Relaxed structures: PdNiSn4

Films of PdNiSn4 were cut with (001) or (010) faces. Each has the bulk's composition, and bare surfaces. Indices refer to the conventional cell of the ordered crystal (P21/c). The in-plane lattice was held at the bulk's, and all atoms relaxed.

The (001) surface of PdNiSn4 (P21/c), 10.2 Å film, relaxed in r2SCAN:
24
Lattice="7.0154 0 0 0 7.0339 0 0 0 21.2074" pbc="T T F"
Sn 2.886 1.235 6.194
Sn 1.705 5.255 6.511
Sn 5.138 6.221 6.651
Sn 6.455 2.815 6.994
Pd 3.853 3.751 7.211
Ni 0.528 0.385 7.409
Pd 3.143 6.628 8.746
Sn 2.041 2.244 8.812
Sn 5.584 0.72 9.288
Sn 0.572 5.55 9.3
Ni 6.736 3.135 9.591
Sn 4.381 4.264 9.772
Sn 2.388 0.747 11.435
Ni 0.033 6.652 11.616
Sn 6.197 2.033 11.908
Sn 1.185 4.237 11.919
Sn 4.728 5.761 12.395
Pd 3.626 3.111 12.461
Ni 6.241 3.902 13.799
Pd 2.916 0.234 13.997
Sn 0.314 6.332 14.214
Sn 1.631 2.704 14.556
Sn 5.064 1.738 14.696
Sn 3.883 4.752 15.014

The (001) surface of PdNiSn4 (P21/c), 10.2 Å film, relaxed in PBEsol:
24
Lattice="6.973 0 0 0 6.966 0 0 0 21.2074" pbc="T T F"
Sn 2.905 1.23 6.237
Sn 1.704 5.201 6.495
Sn 5.149 6.129 6.681
Sn 6.404 2.801 7.009
Pd 3.821 3.712 7.253
Ni 0.532 0.393 7.434
Pd 3.098 6.543 8.736
Sn 2 2.246 8.83
Sn 5.501 0.734 9.304
Sn 0.545 5.487 9.274
Ni 6.671 3.099 9.625
Sn 4.328 4.221 9.812
Sn 2.4 0.738 11.395
Ni 0.057 6.582 11.583
Sn 6.184 2.004 11.934
Sn 1.227 4.217 11.904
Sn 4.728 5.729 12.377
Pd 3.631 3.06 12.471
Ni 6.196 3.876 13.773
Pd 2.907 0.229 13.954
Sn 0.324 6.284 14.199
Sn 1.579 2.646 14.526
Sn 5.024 1.718 14.712
Sn 3.823 4.713 14.97
